Crystal record: Sr2NiO3I (P4/nmm)

This crystal was built from Sr2NiO3Cl (P4/nmm) by replacing Cl by I.

How was it computed?
Our DFT code relaxed the cell in r2SCAN, with our DFT code's soft PAW datasets, plane waves to 500 eV, Gaussian smearing of 0.1 eV. A copy was also relaxed with the hybrid HSE06 (our DFT code).

Computing times, on virtual CPUs of a shared AMD EPYC server
Method | k-points | One run
r2SCAN (our DFT code) | 9×9×2 | 2.9 min on 1 CPU
rMGGAC (VASP) | 9×9×2 | not given
r2SCAN+rVV10 (our DFT code) | 9×9×2 | 59 s on 2 CPUs
HSE06 (our DFT code) | 9×9×2 | 80 s on 16 CPUs
PBEsol+DMFT (w2dynamics) | 10×10×2 | not given
One run is the wall time to compute the 14-atom cell from scratch, at fixed geometry with those k-points, plus any analysis of its bands, orbitals and charges, which differs between methods. DMFT's k-points and times are for primitive cells, which can have fewer atoms, and one run covers its bands and all the iterations of its loop.

An atom moved by 0.8 Å as the cell relaxed, so its bonds may not be those that it was built with. r2SCAN tends to overstate a metal's moments. The formation energy's elemental references include the I2 molecule. HSE06 tends to make a metal's bands too wide and its moments too large, so a GGA is often nearer to measurement. Bulk Sr2NiO3I was computed with parallel spins. At its relaxed geometry under PBEsol, the lower of two antiparallel starts ends within 15 meV per magnetic atom, so the true order is left open. That test may not hold for r2SCAN, which finds much larger moments.

Where are the atoms?
The crystal is tetragonal (P4/nmm). Its primitive cell in POSCAR format:
Sr2NiO3I
1.0
3.8679 0 0
0 3.8679 0
0 0 17.0632
O I Ni Sr
6 2 2 4
Direct
0.5 0 0.9368
0 0.5 0.0632
0 0 0.1915
0.5 0.5 0.8085
0.5 0.5 0.1915
0 0 0.8085
0.5 0 0.6032
0 0.5 0.3968
0.5 0 0.8255
0 0.5 0.1745
0.5 0 0.0802
0 0.5 0.9198
0.5 0 0.2858
0 0.5 0.7142

What does the calculation predict?
Method | Formation energy (eV/atom) | Spin moment per atom (μB) | Volume per atom (Å³) | Bulk modulus (GPa)
r2SCAN | −2.154 | 0.15 | 18.23 | 35
HSE06 | −2.005 | 0.14 | 18.71 | n/a

It has no band gap in r2SCAN, and the states at the Fermi level are mainly O p and Ni d. It has none in HSE06 either. Dynamical mean-field theory (PBEsol+DMFT in w2dynamics; U = 8.9 eV and J = 0.93 eV on Ni d; a static U of 3 eV on I p and 8 eV on O p) describes the paramagnet at 600 K. Such results depend on U and J, and some true Mott insulators stay metals. The paramagnet is a metal whose quasiparticles are damped, so its mass enhancement is rough. It has a mass enhancement of 2.9 and unscreened d moments of up to 1.2 μB.

What is known of its stability?
At 0 K, PBEsol in our DFT code finds no imaginary vibration at the zone centre, though the machine-learned potential PET-OMat-S finds almost no stiffness against one strain.